Relaxed structures: Mg3Pt6CoNi2

In Mg3Pt6CoNi2, every Mg atom was replaced by Zn or Cd. Each began in the structure of Mg3Pt6CoNi2, and the atoms and the lattice relaxed within its symmetry.

Mg3Pt6CoNi2 (C2/m), spin-polarized, relaxed in PBEsol (our DFT code):
{"group": "C2/m", "cell": {"a": 7.88, "b": 7.175, "c": 6.214, "beta": 108.2}, "sites": [["Co", "2c", 0, 0, 0.5], ["Mg", "2d", 0, 0.5, 0.5], ["Mg", "4i", 0.1674, 0, 0.1647], ["Ni", "4i", 0.1732, 0.5, 0.1732], ["Pt", "4f", 0.25, 0.25, 0.5], ["Pt", "8j", 0.0821, 0.2515, 0.8337]]}

Mg3Pt6CoNi2 (C2/m), spin-polarized, relaxed in GAM (VASP) (doubtful: it relaxed to a cell whose proportions differ from the given one's by over 8%):
{"group": "C2/m", "cell": {"a": 8.275, "b": 6.914, "c": 6.54, "beta": 108.51}, "sites": [["Co", "2c", 0, 0, 0.5], ["Mg", "2d", 0, 0.5, 0.5], ["Mg", "4i", 0.167, 0, 0.1645], ["Ni", "4i", 0.1723, 0.5, 0.1714], ["Pt", "4f", 0.25, 0.25, 0.5], ["Pt", "8j", 0.082, 0.2521, 0.8338]]}

Mg3Pt6CoNi2 (C2/m), spin-polarized, relaxed in r2SCAN (our DFT code):
{"group": "C2/m", "cell": {"a": 7.984, "b": 7.123, "c": 6.298, "beta": 108.04}, "sites": [["Co", "2c", 0, 0, 0.5], ["Mg", "2d", 0, 0.5, 0.5], ["Mg", "4i", 0.1675, 0, 0.1643], ["Ni", "4i", 0.1693, 0.5, 0.1708], ["Pt", "4f", 0.25, 0.25, 0.5], ["Pt", "8j", 0.0829, 0.2513, 0.8342]]}

Mg3Pt6CoNi2 (C2/m), spin-polarized, relaxed in HSE03 (our DFT code) (doubtful):
{"group": "C2/m", "cell": {"a": 8.191, "b": 7.147, "c": 6.291, "beta": 108.61}, "sites": [["Co", "2c", 0, 0, 0.5], ["Mg", "2d", 0, 0.5, 0.5], ["Mg", "4i", 0.1694, 0, 0.1631], ["Ni", "4i", 0.1668, 0.5, 0.1676], ["Pt", "4f", 0.25, 0.25, 0.5], ["Pt", "8j", 0.0828, 0.2495, 0.8343]]}

Zn3Pt6CoNi2 (C2/m), spin-polarized, relaxed in GAM (VASP):
{"group": "C2/m", "cell": {"a": 8.051, "b": 7.021, "c": 6.364, "beta": 108.59}, "sites": [["Co", "2c", 0, 0, 0.5], ["Ni", "4i", 0.1714, 0.5, 0.1709], ["Pt", "4f", 0.25, 0.25, 0.5], ["Pt", "8j", 0.0826, 0.2516, 0.8338], ["Zn", "2d", 0, 0.5, 0.5], ["Zn", "4i", 0.1667, 0, 0.1652]]}

Zn3Pt6CoNi2 (C2/m), spin-polarized, relaxed in r2SCAN (our DFT code):
{"group": "C2/m", "cell": {"a": 7.896, "b": 7.018, "c": 6.252, "beta": 108.51}, "sites": [["Co", "2c", 0, 0, 0.5], ["Ni", "4i", 0.1674, 0.5, 0.1669], ["Pt", "4f", 0.25, 0.25, 0.5], ["Pt", "8j", 0.0828, 0.2502, 0.8343], ["Zn", "2d", 0, 0.5, 0.5], ["Zn", "4i", 0.169, 0, 0.1638]]}

Zn3Pt6CoNi2 (C2/m), spin-polarized, relaxed in HSE06 (our DFT code) (doubtful):
{"group": "C2/m", "cell": {"a": 8.076, "b": 7.061, "c": 6.235, "beta": 108.93}, "sites": [["Co", "2c", 0, 0, 0.5], ["Ni", "4i", 0.1674, 0.5, 0.168], ["Pt", "4f", 0.25, 0.25, 0.5], ["Pt", "8j", 0.0831, 0.2508, 0.835], ["Zn", "2d", 0, 0.5, 0.5], ["Zn", "4i", 0.1688, 0, 0.1642]]}

Zn3Pt6CoNi2 (C2/m), spin-polarized, relaxed in HSE03 (our DFT code) (doubtful):
{"group": "C2/m", "cell": {"a": 8.072, "b": 7.08, "c": 6.231, "beta": 108.92}, "sites": [["Co", "2c", 0, 0, 0.5], ["Ni", "4i", 0.1674, 0.5, 0.1681], ["Pt", "4f", 0.25, 0.25, 0.5], ["Pt", "8j", 0.0831, 0.2507, 0.8349], ["Zn", "2d", 0, 0.5, 0.5], ["Zn", "4i", 0.1689, 0, 0.1641]]}

Cd3Pt6CoNi2 (C2/m), spin-polarized, relaxed in GAM (VASP):
{"group": "C2/m", "cell": {"a": 8.151, "b": 7.675, "c": 6.446, "beta": 108.12}, "sites": [["Cd", "2d", 0, 0.5, 0.5], ["Cd", "4i", 0.1679, 0, 0.1652], ["Co", "2c", 0, 0, 0.5], ["Ni", "4i", 0.1706, 0.5, 0.1715], ["Pt", "4f", 0.25, 0.25, 0.5], ["Pt", "8j", 0.0824, 0.2497, 0.833]]}

Cd3Pt6CoNi2 (C2/m), spin-polarized, relaxed in r2SCAN (our DFT code):
{"group": "C2/m", "cell": {"a": 8.035, "b": 7.521, "c": 6.356, "beta": 108.14}, "sites": [["Cd", "2d", 0, 0.5, 0.5], ["Cd", "4i", 0.1692, 0, 0.1639], ["Co", "2c", 0, 0, 0.5], ["Ni", "4i", 0.165, 0.5, 0.1656], ["Pt", "4f", 0.25, 0.25, 0.5], ["Pt", "8j", 0.0825, 0.2493, 0.8335]]}

Cd3Pt6CoNi2 (C2/m), spin-polarized, relaxed in HSE06 (our DFT code) (doubtful):
{"group": "C2/m", "cell": {"a": 8.223, "b": 7.536, "c": 6.338, "beta": 108.56}, "sites": [["Cd", "2d", 0, 0.5, 0.5], ["Cd", "4i", 0.1697, 0, 0.1635], ["Co", "2c", 0, 0, 0.5], ["Ni", "4i", 0.1671, 0.5, 0.1693], ["Pt", "4f", 0.25, 0.25, 0.5], ["Pt", "8j", 0.0823, 0.2489, 0.8335]]}

Cd3Pt6CoNi2 (C2/m), spin-polarized, relaxed in HSE03 (our DFT code) (doubtful):
{"group": "C2/m", "cell": {"a": 8.216, "b": 7.555, "c": 6.338, "beta": 108.53}, "sites": [["Cd", "2d", 0, 0.5, 0.5], ["Cd", "4i", 0.1697, 0, 0.1634], ["Co", "2c", 0, 0, 0.5], ["Ni", "4i", 0.167, 0.5, 0.1691], ["Pt", "4f", 0.25, 0.25, 0.5], ["Pt", "8j", 0.0823, 0.2489, 0.8334]]}

Zn3Pt6CoNi2 (C2/m), held on the lattice of Mg3Pt6CoNi2, spin-polarized, relaxed in PBEsol (our DFT code):
{"group": "C2/m", "cell": {"a": 7.88, "b": 7.175, "c": 6.214, "beta": 108.2}, "sites": [["Co", "2c", 0, 0, 0.5], ["Ni", "4i", 0.1736, 0.5, 0.1731], ["Pt", "4f", 0.25, 0.25, 0.5], ["Pt", "8j", 0.0824, 0.252, 0.8338], ["Zn", "2d", 0, 0.5, 0.5], ["Zn", "4i", 0.1669, 0, 0.1648]]}

Zn3Pt6CoNi2 (C2/m), held on the lattice of Mg3Pt6CoNi2, spin-polarized, relaxed in GAM (VASP) (doubtful: it relaxed to a cell whose proportions differ from the given one's by over 8%):
{"group": "C2/m", "cell": {"a": 8.275, "b": 6.914, "c": 6.54, "beta": 108.51}, "sites": [["Co", "2c", 0, 0, 0.5], ["Ni", "4i", 0.1723, 0.5, 0.1712], ["Pt", "4f", 0.25, 0.25, 0.5], ["Pt", "8j", 0.0822, 0.2522, 0.8338], ["Zn", "2d", 0, 0.5, 0.5], ["Zn", "4i", 0.1667, 0, 0.1649]]}

Zn3Pt6CoNi2 (C2/m), held on the lattice of Mg3Pt6CoNi2, spin-polarized, relaxed in r2SCAN (our DFT code):
{"group": "C2/m", "cell": {"a": 8.008, "b": 7.067, "c": 6.339, "beta": 108.15}, "sites": [["Co", "2c", 0, 0, 0.5], ["Ni", "4i", 0.1666, 0.5, 0.166], ["Pt", "4f", 0.25, 0.25, 0.5], ["Pt", "8j", 0.0828, 0.2498, 0.8343], ["Zn", "2d", 0, 0.5, 0.5], ["Zn", "4i", 0.1694, 0, 0.1637]]}

Zn3Pt6CoNi2 (C2/m), held on the lattice of Mg3Pt6CoNi2, spin-polarized, relaxed in HSE06 (our DFT code) (doubtful):
{"group": "C2/m", "cell": {"a": 8.207, "b": 7.103, "c": 6.307, "beta": 108.66}, "sites": [["Co", "2c", 0, 0, 0.5], ["Ni", "4i", 0.1673, 0.5, 0.1675], ["Pt", "4f", 0.25, 0.25, 0.5], ["Pt", "8j", 0.0833, 0.2512, 0.8351], ["Zn", "2d", 0, 0.5, 0.5], ["Zn", "4i", 0.1687, 0, 0.1641]]}

Zn3Pt6CoNi2 (C2/m), held on the lattice of Mg3Pt6CoNi2, spin-polarized, relaxed in HSE03 (our DFT code) (doubtful):
{"group": "C2/m", "cell": {"a": 8.191, "b": 7.145, "c": 6.292, "beta": 108.62}, "sites": [["Co", "2c", 0, 0, 0.5], ["Ni", "4i", 0.167, 0.5, 0.1679], ["Pt", "4f", 0.25, 0.25, 0.5], ["Pt", "8j", 0.0832, 0.2506, 0.835], ["Zn", "2d", 0, 0.5, 0.5], ["Zn", "4i", 0.1691, 0, 0.1638]]}
